In2Ga2Al2P3Sb2As (P1)

This crystal was built from In4Al2P3As3 (R3; itself made from InAs by substitution) by replacing 66.7% of the As by Sb in an ordered pattern, then replacing 50% of the In by Ga in an ordered pattern.

Method
Structure relaxed by r2SCAN in the program VASP. Also run on that structure: the hybrid HSE06 (VASP).

Computing times, on virtual CPUs of a shared Intel Xeon server
Method | k-points | One run
r2SCAN (VASP) | 6×6×6 | 4.1 min on 16 CPUs
TASK (VASP) | 6×6×6 | 28 min on 8 CPUs
PBE0 (VASP) | 3×3×3 | 9.5 min on 16 CPUs
HSE06 (VASP) | 3×3×3 | 17 min on 16 CPUs
One run is the wall time to compute the 12-atom cell from scratch, at fixed geometry with those k-points, plus any analysis of its bands, orbitals and charges, which differs between methods.

Spin-orbit coupling is left out of the properties listed below, though the crystal holds Sb. The formation energy's elemental references include orthorhombic P.

Structure
data_In2Ga2Al2P3Sb2As
_symmetry_space_group_name_H-M 'P1'
_symmetry_Int_Tables_number 1
_cell_length_a 7.135
_cell_length_b 7.145
_cell_length_c 7.985
_cell_angle_alpha 90.11
_cell_angle_beta 116.41
_cell_angle_gamma 119.91
loop_
_atom_site_label
_atom_site_fract_x
_atom_site_fract_y
_atom_site_fract_z
Al1 0.6731 0.8336 0.5077
Al2 0.3497 0.1768 0.5304
P1 0.4177 0.5467 0.6286
P2 0.0739 0.8685 0.6157
P3 0.7378 0.2016 0.6011
Sb1 0.755 0.392 0.1272
As1 0.4419 0.7091 0.1419
Sb2 0.0771 0.0345 0.1444
Ga1 0.0107 0.5082 0.5103
Ga2 0.6388 0.6645 0.9803
In1 0.3197 0.9755 0.9876
In2 0.0024 0.338 0.9718

Properties
Property | Method and value
Band gap (eV) | r2SCAN gives 0.28, HSE06 gives 0.52
Formation energy (eV/atom) | r2SCAN gives −0.328
Volume per atom (Å³) | r2SCAN gives 25.22

The r2SCAN gap is so narrow that the bands may be crossed or inverted. PBE0 typically makes a semiconductor's gap 0.5 eV too wide. The hybrid PBE0 in the program VASP disagrees on the band gap, giving 1.14 eV. TASK in the program VASP disagrees on the band gap, giving 1.01 eV.

Stability
At 0 K, the machine-learned potential PET-OMat-S finds no imaginary vibration at the zone centre. Its r2SCAN energy of mixing from In4Al2P3Sb2As and Ga4Al2P3Sb2As in the R3 structure is +30 meV/atom.